Relaxed structures: NbP

Hydrostatic pressure was applied to NbP. The atoms and the lattice relaxed at each pressure.

NbP (I41md), at 2 GPa, relaxed in PBEsol (GPAW):
{"group": "I4_1md", "cell": {"a": 3.31, "c": 11.237}, "sites": [["Nb", "4a", 0, 0, 0.4997], ["P", "4a", 0, 0, 0.9176]]}

NbP (I41md), at 4 GPa, relaxed in PBEsol (GPAW):
{"group": "I4_1md", "cell": {"a": 3.302, "c": 11.191}, "sites": [["Nb", "4a", 0, 0, 0.4997], ["P", "4a", 0, 0, 0.9177]]}
